Relaxed structures: TiNi3

Films of TiNi3 with (0001) faces were cut to different thicknesses. Each has the bulk's composition, and bare surfaces. The in-plane lattice was held at the bulk's, and all atoms relaxed.

TiNi3 (P63/mmc), relaxed in PBE (Quantum ESPRESSO):
{"group": "P6_3/mmc", "cell": {"a": 5.105, "c": 8.326}, "sites": [["Ni", "6g", 0, 0.5, 0], ["Ni", "6h", 0.1718, 0.3436, 0.75], ["Ti", "2a", 0, 0, 0], ["Ti", "2c", "1/3", "2/3", 0.25]]}

The (0001) surface of TiNi3 (P63/mmc), 6.2 Å film, relaxed in PBE (Quantum ESPRESSO):
12
Lattice="5.1052 0 0 -2.5526 4.4213 0 0 0 17.1631" pbc="T T F"
Ni -1.256 2.222 6.534
Ni 1.256 2.222 6.534
Ni 0 4.398 6.534
Ti 0 0 6.596
Ni 1.304 0.753 8.582
Ni 3.801 0.753 8.582
Ti 0 2.948 8.582
Ni 2.553 2.915 8.582
Ti 0 0 10.567
Ni -1.256 2.222 10.629
Ni 1.256 2.222 10.629
Ni 0 4.398 10.629

The (0001) surface of TiNi3 (P63/mmc), 10.4 Å film, relaxed in PBE (Quantum ESPRESSO):
20
Lattice="5.1052 0 0 -2.5526 4.4213 0 0 0 21.3262" pbc="T T F"
Ni -1.257 2.222 6.529
Ni 1.257 2.222 6.529
Ni 0 4.399 6.529
Ti 0 0 6.614
Ti 0 2.948 8.511
Ni 1.311 0.757 8.597
Ni 3.794 0.757 8.597
Ni 2.553 2.907 8.597
Ti 0 0 10.663
Ni 2.553 0 10.663
Ni -1.276 2.211 10.663
Ni 1.276 2.211 10.663
Ni 0 1.514 12.729
Ni -1.241 3.664 12.729
Ni 1.241 3.664 12.729
Ti 2.553 1.474 12.815
Ti 0 0 14.712
Ni 2.553 0.023 14.797
Ni 1.296 2.199 14.797
Ni 3.809 2.199 14.797

The (0001) surface of TiNi3 (P63/mmc), 14.6 Å film, relaxed in PBE (Quantum ESPRESSO):
28
Lattice="5.1052 0 0 -2.5526 4.4213 0 0 0 25.4893" pbc="T T F"
Ni -1.259 2.221 6.529
Ni 1.259 2.221 6.529
Ni 0 4.401 6.529
Ti 0 0 6.618
Ti 0 2.948 8.492
Ni 1.31 0.756 8.603
Ni 3.795 0.756 8.603
Ni 2.553 2.909 8.603
Ti 0 0 10.671
Ni -1.275 2.211 10.668
Ni 1.275 2.211 10.668
Ni 0 4.42 10.668
Ni 0 1.52 12.745
Ti 2.553 1.474 12.745
Ni -1.236 3.661 12.745
Ni 1.236 3.661 12.745
Ti 0 0 14.818
Ni -1.275 2.211 14.821
Ni 1.275 2.211 14.821
Ni 0 4.42 14.821
Ni 1.31 0.756 16.886
Ni 3.795 0.756 16.886
Ni 2.553 2.909 16.886
Ti 0 2.948 16.998
Ti 0 0 18.872
Ni -1.259 2.221 18.961
Ni 1.259 2.221 18.961
Ni 0 4.401 18.961

The (0001) surface of TiNi3 (P63/mmc), 18.7 Å film, relaxed in PBE (Quantum ESPRESSO):
36
Lattice="5.1052 0 0 -2.5526 4.4213 0 0 0 29.6524" pbc="T T F"
Ni -1.26 2.22 6.524
Ni 1.26 2.22 6.524
Ni 0 4.402 6.524
Ti 0 0 6.618
Ti 0 2.948 8.483
Ni 1.31 0.756 8.602
Ni 3.795 0.756 8.602
Ni 2.553 2.908 8.602
Ti 0 0 10.666
Ni -1.274 2.212 10.668
Ni 1.274 2.212 10.668
Ni 0 4.419 10.668
Ni 0 1.519 12.749
Ti 2.553 1.474 12.726
Ni -1.237 3.662 12.749
Ni 1.237 3.662 12.749
Ti 0 0 14.826
Ni 2.553 0 14.826
Ni -1.276 2.211 14.826
Ni 1.276 2.211 14.826
Ni 1.316 0.76 16.903
Ni 3.789 0.76 16.903
Ti 0 2.948 16.926
Ni 2.553 2.902 16.903
Ti 0 0 18.987
Ni 2.553 0.003 18.984
Ni 1.279 2.209 18.984
Ni 3.827 2.209 18.984
Ni 0 1.513 21.051
Ni -1.242 3.665 21.051
Ni 1.242 3.665 21.051
Ti 2.553 1.474 21.17
Ti 0 0 23.035
Ni 2.553 0.019 23.128
Ni 1.293 2.201 23.128
Ni 3.812 2.201 23.128
